Hg2PCl (R3m)

Hg2PCl was built from Hg2PI (R3m; itself made from CdTe by substitution) by replacing I by Cl.

How was it computed?
We optimised the atoms and lattice with plane-wave PBE+D3(BJ) in VASP, keeping the symmetry.

Computing times, on virtual CPUs of a shared server
Method | k-points | One run
PBE+D3(BJ) (VASP) | 9×9×9 | 78 s on 1 CPU
One run is the wall time to compute the 4-atom cell from scratch, at fixed geometry with those k-points, plus any analysis of its bands, orbitals and charges, which differs between methods.

A machine-learned potential finds that this structure, once disturbed, distorts and gains at least 41 meV per atom. The density of states is a broadened average over interpolated bands, and can be 20% or more from the value at the Fermi level itself. The formation energy's elemental references include orthorhombic P. The Fermi velocity is from interpolated bands, which at times puts it 10 to 20% too low.

Where are the atoms?
The crystal is trigonal (R3m). Its primitive cell in extended XYZ format, in Å:
4
Lattice="-4.3151 0 0 2.1576 -3.737 0 2.1576 1.2457 7.0572" pbc="T T T"
P -2.158 -1.246 0.701
Cl 0 -2.491 4.491
Hg 0 0 0.488
Hg -2.158 -1.246 3.142

What does the calculation predict?
Method | Formation energy (eV/atom) | Volume per atom (Å³) | Density of states at E_F (states/eV per atom) | Mean Fermi velocity (10⁵ m/s)
PBE+D3(BJ) | −0.112 | 28.45 | 0.16 | 3.7

It has no band gap in PBE+D3(BJ).